Relaxed structures: Pb4SSe3

In Pb4SSe3, every Pb atom was replaced by Ge, Cd or Sn. Each began in the structure of Pb4SSe3, and the atoms and the lattice relaxed within its symmetry.

Cd4SSe3 (P4/mmm), relaxed in PBEsol (VASP):
{"group": "P4/mmm", "cell": {"a": 3.949, "c": 11.177}, "sites": [["Cd", "1c", 0.5, 0.5, 0], ["Cd", "1d", 0.5, 0.5, 0.5], ["Cd", "2g", 0, 0, 0.2578], ["S", "1b", 0, 0, 0.5], ["Se", "1a", 0, 0, 0], ["Se", "2h", 0.5, 0.5, 0.2528]]}
